Relaxed structures: WMoS3Te

One point defect at a time was put into WMoS3Te: Te-on-Mo antisite (next to 5 S and 1 Te); Mo-on-W antisite (next to 5 S and 1 Te). The perfect cell has 24 atoms. Its lattice was held, and the atoms relaxed.

WMoS3Te (Pm), relaxed in r2SCAN+D3(BJ) (VASP):
{"group": "Pm", "cell": {"a": 5.609, "b": 3.257, "c": 13.129, "beta": 92.28}, "sites": [["Mo", "1b", 0.3032, 0.5, 0.7677], ["Mo", "1b", 0.6854, 0.5, 0.2325], ["S", "1a", 0.1324, 0, 0.6514], ["S", "1a", 0.1553, 0, 0.8863], ["S", "1a", 0.8472, 0, 0.1188], ["S", "1b", 0.3441, 0.5, 0.1137], ["S", "1b", 0.3663, 0.5, 0.348], ["S", "1b", 0.6546, 0.5, 0.8811], ["Te", "1a", 0.8716, 0, 0.3797], ["Te", "1b", 0.6272, 0.5, 0.6209], ["W", "1a", 0.195, 0, 0.2315], ["W", "1a", 0.8177, 0, 0.7683]]}

WMoS3Te (Pm), relaxed in rev-vdW-DF2 (VASP):
{"group": "Pm", "cell": {"a": 5.606, "b": 3.259, "c": 13.137, "beta": 92.43}, "sites": [["Mo", "1b", 0.3029, 0.5, 0.7676], ["Mo", "1b", 0.6862, 0.5, 0.2325], ["S", "1a", 0.1311, 0, 0.6503], ["S", "1a", 0.1558, 0, 0.8872], ["S", "1a", 0.8466, 0, 0.1177], ["S", "1b", 0.3442, 0.5, 0.1127], ["S", "1b", 0.3681, 0.5, 0.3493], ["S", "1b", 0.6545, 0.5, 0.8824], ["Te", "1a", 0.873, 0, 0.3813], ["Te", "1b", 0.6252, 0.5, 0.6192], ["W", "1a", 0.1957, 0, 0.2316], ["W", "1a", 0.8166, 0, 0.7682]]}

A neutral Te-on-Mo antisite (next to 5 S and 1 Te) in WMoS3Te (Pm), 24-atom cell, relaxed in r2SCAN+D3(BJ) (VASP):
24
Lattice="-5.6082 3.2573 0.1096 5.6082 3.2573 -0.1096 0.2661 -3.2573 -13.1264" pbc="T T T"
S 5.04 0.153 -11.867
S -0.569 -0.153 -11.758
S 2.055 -1.629 -11.633
S 2.198 1.629 -11.551
Te -1.302 1.629 -10.274
W 1.216 0.013 -10.097
Mo 4.184 1.629 -10.127
W 1.216 3.245 -10.097
S -0.489 -0.114 -8.452
S -0.489 3.371 -8.452
Te 2.279 1.629 -8.199
Te -3.521 1.629 -7.964
Te 0.794 0.007 -4.982
Te 0.794 3.25 -4.982
S 3.622 1.629 -4.622
S -1.987 1.629 -4.514
Mo 1.802 1.629 -3.067
W -1.057 0.001 -3.001
Mo -3.81 1.629 -2.968
W -1.057 3.257 -3.001
S 0.866 3.259 -1.564
S -4.742 3.255 -1.454
S -1.93 1.629 -1.447
S -1.922 4.886 -1.44

A neutral Te-on-Mo antisite (next to 5 S and 1 Te) in WMoS3Te (Pm), 24-atom cell, relaxed in rev-vdW-DF2 (VASP):
24
Lattice="-5.6047 3.2591 0.1172 5.6047 3.2591 -0.1172 0.2836 -3.2591 -13.1338" pbc="T T T"
S 5.066 0.164 -11.893
S -0.539 -0.164 -11.776
S 2.039 -1.63 -11.693
S 2.221 1.63 -11.581
Te -1.351 1.63 -10.292
W 1.244 0.019 -10.104
Mo 4.203 1.63 -10.133
W 1.244 3.24 -10.104
S -0.454 -0.11 -8.432
S -0.454 3.37 -8.432
Te 2.31 1.63 -8.177
Te -3.487 1.63 -7.927
Te 0.79 0.007 -5.006
Te 0.79 3.252 -5.006
S 3.615 1.63 -4.644
S -1.991 1.63 -4.529
Mo 1.798 1.63 -3.069
W -1.057 0.001 -3.001
Mo -3.81 1.63 -2.965
W -1.057 3.258 -3.001
S 0.869 3.262 -1.551
S -1.931 1.63 -1.431
S -4.736 3.256 -1.434
S -1.921 4.889 -1.424

A neutral Mo-on-W antisite (next to 5 S and 1 Te) in WMoS3Te (Pm), 24-atom cell, relaxed in r2SCAN+D3(BJ) (VASP):
24
Lattice="-5.6082 3.2573 0.1096 5.6082 3.2573 -0.1096 0.2661 -3.2573 -13.1264" pbc="T T T"
S 4.974 0 -11.728
S 2.173 -1.629 -11.605
S -0.635 0 -11.618
S 2.173 1.629 -11.605
Mo 4.113 1.629 -10.154
W 1.227 0 -10.105
W 1.227 3.257 -10.105
Mo -1.496 1.629 -10.045
S -0.568 0 -8.537
S -0.568 3.257 -8.537
Te 2.256 1.629 -8.191
Te -3.352 1.629 -8.082
Te 0.814 0 -4.996
Te 0.824 3.257 -4.991
S 3.644 1.622 -4.637
S -1.964 1.635 -4.528
Mo 1.83 1.622 -3.083
Mo -1.034 0 -3.024
Mo -3.778 1.635 -2.974
W -1.037 3.257 -3.014
S 0.89 3.257 -1.578
S -1.901 1.633 -1.455
S -4.717 3.257 -1.468
S -1.901 4.882 -1.455

A neutral Mo-on-W antisite (next to 5 S and 1 Te) in WMoS3Te (Pm), 24-atom cell, relaxed in rev-vdW-DF2 (VASP):
24
Lattice="-5.6047 3.2591 0.1172 5.6047 3.2591 -0.1172 0.2836 -3.2591 -13.1338" pbc="T T T"
S 4.984 0 -11.752
S 2.188 -1.63 -11.63
S -0.621 0 -11.635
S 2.188 1.63 -11.63
Mo 4.126 1.629 -10.164
W 1.247 0 -10.112
W 1.247 3.259 -10.112
Mo -1.479 1.63 -10.046
S -0.549 0 -8.526
S -0.549 3.259 -8.526
Te 2.277 1.629 -8.176
Te -3.328 1.63 -8.059
Te 0.811 0 -5.019
Te 0.822 3.259 -5.016
S 3.639 1.624 -4.661
S -1.966 1.635 -4.543
Mo 1.828 1.624 -3.088
Mo -1.033 0 -3.026
Mo -3.777 1.635 -2.97
W -1.036 3.259 -3.016
S 0.894 3.259 -1.565
S -1.898 1.632 -1.442
S -4.712 3.259 -1.449
S -1.898 4.886 -1.442
